Crystal record: Ta3Nb4W (Pmmm)

Ta3Nb4W was derived from Ta3Mo5 (Pmmm; itself made from Mo by substitution) by replacing Mo by W, then replacing 80% of the W by Nb in an ordered pattern.

r2SCAN: meta-GGA DFT (VASP), gave the structure
PBEsol: plane-wave DFT (GPAW), relaxed for itself
PET-OMat-S: machine-learned potential, relaxed for itself
LDA: plane-wave DFT (VASP), relaxed for itself

Computing times, on virtual CPUs of a shared Intel Xeon server
Method | k-points | One run
r2SCAN (VASP) | 12×9×4 | not given
r2SCAN (GPAW) | 12×9×4 | 6.4 min on 8 CPUs
PBEsol (GPAW) | 12×9×4 | 2.6 min on 6 CPUs
LDA (VASP) | 12×9×4 | not given
PET-OMat-S | n/a | under 1 s on 1 CPU
One run is the wall time to compute the 8-atom cell from scratch, at fixed geometry with those k-points, plus any analysis of its bands, orbitals and charges, which differs between methods.

The density of states is a broadened average over interpolated bands, and can be 20% or more from the value at the Fermi level itself.

data_Ta3Nb4W
_symmetry_space_group_name_H-M 'Pmmm'
_symmetry_Int_Tables_number 47
_cell_length_a 3.278
_cell_length_b 4.655
_cell_length_c 9.292
_cell_angle_alpha 90
_cell_angle_beta 90
_cell_angle_gamma 90
loop_
_atom_site_label
_atom_site_fract_x
_atom_site_fract_y
_atom_site_fract_z
W1 0 0 0
Nb1 0.5 0 0.2441
Nb2 0 0 0.5
Nb3 0.5 0.5 0
Ta1 0 0.5 0.2484
Ta2 0.5 0.5 0.5

Property | r2SCAN | PBEsol | PET-OMat-S | LDA
Formation energy (eV/atom) | −0.002 | −0.007 | 0.006 | −0.012
Volume per atom (Å³) | 17.72 | 17.28 | 17.97 | 16.95
Bulk modulus (GPa) | n/a | n/a | 186 | n/a
Density of states within 0.4 eV of E_F (states/eV per atom) | 1.21 | 1.23 | n/a | 1.20

It has no band gap in r2SCAN, and the states at the Fermi level are mainly Nb d and Ta d.

At 0 K, PET-OMat-S finds no imaginary vibration in a supercell of 64 atoms. Its r2SCAN energy of mixing from Ta3W5 and Ta3Nb5 in the Pmmm structure is +15 meV/atom.